Relaxed structures: CoPd3Ge2Si2

Hydrostatic pressure was applied to CoPd3Ge2Si2. The atoms and the lattice relaxed at each pressure.

CoPd3Ge2Si2 (Pm), relaxed in r2SCAN (VASP):
{"group": "Pm", "cell": {"a": 5.619, "b": 3.392, "c": 6.119, "beta": 90.52}, "sites": [["Co", "1a", 0.9936, 0, 0.8057], ["Ge", "1a", 0.1718, 0, 0.4431], ["Ge", "1b", 0.2938, 0.5, 0.9131], ["Pd", "1a", 0.5188, 0, 0.6915], ["Pd", "1b", 0.5094, 0.5, 0.3033], ["Pd", "1b", 0.987, 0.5, 0.1877], ["Si", "1a", 0.6924, 0, 0.0631], ["Si", "1b", 0.8333, 0.5, 0.5926]]}

CoPd3Ge2Si2 (Pm), relaxed in LDA (VASP):
{"group": "Pm", "cell": {"a": 5.563, "b": 3.358, "c": 6.03, "beta": 90.49}, "sites": [["Co", "1a", 0.9956, 0, 0.8071], ["Ge", "1a", 0.1737, 0, 0.4409], ["Ge", "1b", 0.2931, 0.5, 0.9111], ["Pd", "1a", 0.5204, 0, 0.69], ["Pd", "1b", 0.5071, 0.5, 0.3055], ["Pd", "1b", 0.9859, 0.5, 0.1872], ["Si", "1a", 0.6917, 0, 0.0644], ["Si", "1b", 0.8325, 0.5, 0.594]]}

CoPd3Ge2Si2 (Pm), relaxed in optB88-vdW (CP2K):
{"group": "Pm", "cell": {"a": 5.744, "b": 3.449, "c": 6.177, "beta": 90.43}, "sites": [["Co", "1a", 0.9894, 0, 0.8046], ["Ge", "1a", 0.1777, 0, 0.439], ["Ge", "1b", 0.2883, 0.5, 0.9102], ["Pd", "1a", 0.5198, 0, 0.6929], ["Pd", "1b", 0.5133, 0.5, 0.3037], ["Pd", "1b", 0.9866, 0.5, 0.1879], ["Si", "1a", 0.6967, 0, 0.0661], ["Si", "1b", 0.8283, 0.5, 0.5957]]}

CoPd3Ge2Si2 (Pm), at 3 GPa, relaxed in r2SCAN (VASP):
{"group": "Pm", "cell": {"a": 5.592, "b": 3.364, "c": 6.09, "beta": 90.52}, "sites": [["Co", "1a", 0.9946, 0, 0.8066], ["Ge", "1a", 0.1713, 0, 0.4435], ["Ge", "1b", 0.2949, 0.5, 0.9138], ["Pd", "1a", 0.5195, 0, 0.6906], ["Pd", "1b", 0.5081, 0.5, 0.3037], ["Pd", "1b", 0.9863, 0.5, 0.1874], ["Si", "1a", 0.6912, 0, 0.0624], ["Si", "1b", 0.8342, 0.5, 0.5921]]}

CoPd3Ge2Si2 (Pm), at 3 GPa, relaxed in PBEsol (GPAW):
{"group": "Pm", "cell": {"a": 5.588, "b": 3.343, "c": 6.058, "beta": 90.5}, "sites": [["Co", "1a", 0.9958, 0, 0.8079], ["Ge", "1a", 0.1731, 0, 0.4418], ["Ge", "1b", 0.2954, 0.5, 0.9133], ["Pd", "1a", 0.5203, 0, 0.6892], ["Pd", "1b", 0.5066, 0.5, 0.3054], ["Pd", "1b", 0.9857, 0.5, 0.1869], ["Si", "1a", 0.6902, 0, 0.0632], ["Si", "1b", 0.8329, 0.5, 0.5923]]}

CoPd3Ge2Si2 (Pm), at 3 GPa, relaxed in LDA (VASP):
{"group": "Pm", "cell": {"a": 5.54, "b": 3.333, "c": 6.002, "beta": 90.49}, "sites": [["Co", "1a", 0.9964, 0, 0.8078], ["Ge", "1a", 0.1732, 0, 0.4414], ["Ge", "1b", 0.294, 0.5, 0.9117], ["Pd", "1a", 0.521, 0, 0.6893], ["Pd", "1b", 0.506, 0.5, 0.3056], ["Pd", "1b", 0.9853, 0.5, 0.1869], ["Si", "1a", 0.6907, 0, 0.0638], ["Si", "1b", 0.8333, 0.5, 0.5935]]}

CoPd3Ge2Si2 (Pm), at 3 GPa, relaxed in optB88-vdW (CP2K):
{"group": "Pm", "cell": {"a": 5.707, "b": 3.418, "c": 6.139, "beta": 90.43}, "sites": [["Co", "1a", 0.9912, 0, 0.806], ["Ge", "1a", 0.1765, 0, 0.4397], ["Ge", "1b", 0.2897, 0.5, 0.9109], ["Pd", "1a", 0.5207, 0, 0.6917], ["Pd", "1b", 0.5113, 0.5, 0.3037], ["Pd", "1b", 0.9856, 0.5, 0.1877], ["Si", "1a", 0.6951, 0, 0.0653], ["Si", "1b", 0.8297, 0.5, 0.595]]}

CoPd3Ge2Si2 (Pm), at 6 GPa, relaxed in r2SCAN (VASP):
{"group": "Pm", "cell": {"a": 5.569, "b": 3.337, "c": 6.064, "beta": 90.52}, "sites": [["Co", "1a", 0.9953, 0, 0.8073], ["Ge", "1a", 0.171, 0, 0.444], ["Ge", "1b", 0.2957, 0.5, 0.9144], ["Pd", "1a", 0.5202, 0, 0.6898], ["Pd", "1b", 0.5071, 0.5, 0.304], ["Pd", "1b", 0.9857, 0.5, 0.1872], ["Si", "1a", 0.6901, 0, 0.0618], ["Si", "1b", 0.835, 0.5, 0.5916]]}

CoPd3Ge2Si2 (Pm), at 6 GPa, relaxed in PBEsol (GPAW):
{"group": "Pm", "cell": {"a": 5.567, "b": 3.316, "c": 6.033, "beta": 90.5}, "sites": [["Co", "1a", 0.9964, 0, 0.8085], ["Ge", "1a", 0.1728, 0, 0.4424], ["Ge", "1b", 0.2962, 0.5, 0.914], ["Pd", "1a", 0.5209, 0, 0.6886], ["Pd", "1b", 0.5057, 0.5, 0.3056], ["Pd", "1b", 0.9851, 0.5, 0.1867], ["Si", "1a", 0.6893, 0, 0.0625], ["Si", "1b", 0.8336, 0.5, 0.5918]]}

CoPd3Ge2Si2 (Pm), at 6 GPa, relaxed in LDA (VASP):
{"group": "Pm", "cell": {"a": 5.518, "b": 3.308, "c": 5.978, "beta": 90.49}, "sites": [["Co", "1a", 0.9971, 0, 0.8085], ["Ge", "1a", 0.1727, 0, 0.4419], ["Ge", "1b", 0.295, 0.5, 0.9124], ["Pd", "1a", 0.5214, 0, 0.6886], ["Pd", "1b", 0.5052, 0.5, 0.3058], ["Pd", "1b", 0.9848, 0.5, 0.1867], ["Si", "1a", 0.6897, 0, 0.0631], ["Si", "1b", 0.8341, 0.5, 0.5931]]}

CoPd3Ge2Si2 (Pm), at 6 GPa, relaxed in optB88-vdW (CP2K):
{"group": "Pm", "cell": {"a": 5.675, "b": 3.388, "c": 6.106, "beta": 90.43}, "sites": [["Co", "1a", 0.9923, 0, 0.8069], ["Ge", "1a", 0.1758, 0, 0.4403], ["Ge", "1b", 0.291, 0.5, 0.9117], ["Pd", "1a", 0.5214, 0, 0.6907], ["Pd", "1b", 0.5098, 0.5, 0.3041], ["Pd", "1b", 0.985, 0.5, 0.1874], ["Si", "1a", 0.6938, 0, 0.0646], ["Si", "1b", 0.831, 0.5, 0.5943]]}

CoPd3Ge2Si2 (Pm), at 9 GPa, relaxed in r2SCAN (VASP):
{"group": "Pm", "cell": {"a": 5.547, "b": 3.311, "c": 6.042, "beta": 90.52}, "sites": [["Co", "1a", 0.9961, 0, 0.8079], ["Ge", "1a", 0.1707, 0, 0.4444], ["Ge", "1b", 0.2964, 0.5, 0.9151], ["Pd", "1a", 0.5207, 0, 0.6892], ["Pd", "1b", 0.5062, 0.5, 0.3042], ["Pd", "1b", 0.9852, 0.5, 0.187], ["Si", "1a", 0.6892, 0, 0.0611], ["Si", "1b", 0.8356, 0.5, 0.5912]]}

CoPd3Ge2Si2 (Pm), at 9 GPa, relaxed in PBEsol (GPAW):
{"group": "Pm", "cell": {"a": 5.548, "b": 3.289, "c": 6.012, "beta": 90.51}, "sites": [["Co", "1a", 0.9969, 0, 0.809], ["Ge", "1a", 0.1726, 0, 0.443], ["Ge", "1b", 0.2968, 0.5, 0.9147], ["Pd", "1a", 0.5214, 0, 0.688], ["Pd", "1b", 0.505, 0.5, 0.3057], ["Pd", "1b", 0.9847, 0.5, 0.1866], ["Si", "1a", 0.6884, 0, 0.0618], ["Si", "1b", 0.8342, 0.5, 0.5912]]}

CoPd3Ge2Si2 (Pm), at 9 GPa, relaxed in LDA (VASP):
{"group": "Pm", "cell": {"a": 5.5, "b": 3.284, "c": 5.958, "beta": 90.5}, "sites": [["Co", "1a", 0.9977, 0, 0.809], ["Ge", "1a", 0.1723, 0, 0.4425], ["Ge", "1b", 0.2957, 0.5, 0.913], ["Pd", "1a", 0.5219, 0, 0.688], ["Pd", "1b", 0.5044, 0.5, 0.3059], ["Pd", "1b", 0.9844, 0.5, 0.1865], ["Si", "1a", 0.6888, 0, 0.0625], ["Si", "1b", 0.8348, 0.5, 0.5926]]}

CoPd3Ge2Si2 (Pm), at 9 GPa, relaxed in optB88-vdW (CP2K):
{"group": "Pm", "cell": {"a": 5.648, "b": 3.36, "c": 6.077, "beta": 90.43}, "sites": [["Co", "1a", 0.9931, 0, 0.8075], ["Ge", "1a", 0.1752, 0, 0.441], ["Ge", "1b", 0.292, 0.5, 0.9124], ["Pd", "1a", 0.5219, 0, 0.69], ["Pd", "1b", 0.5087, 0.5, 0.3043], ["Pd", "1b", 0.9845, 0.5, 0.1872], ["Si", "1a", 0.6926, 0, 0.0639], ["Si", "1b", 0.832, 0.5, 0.5937]]}
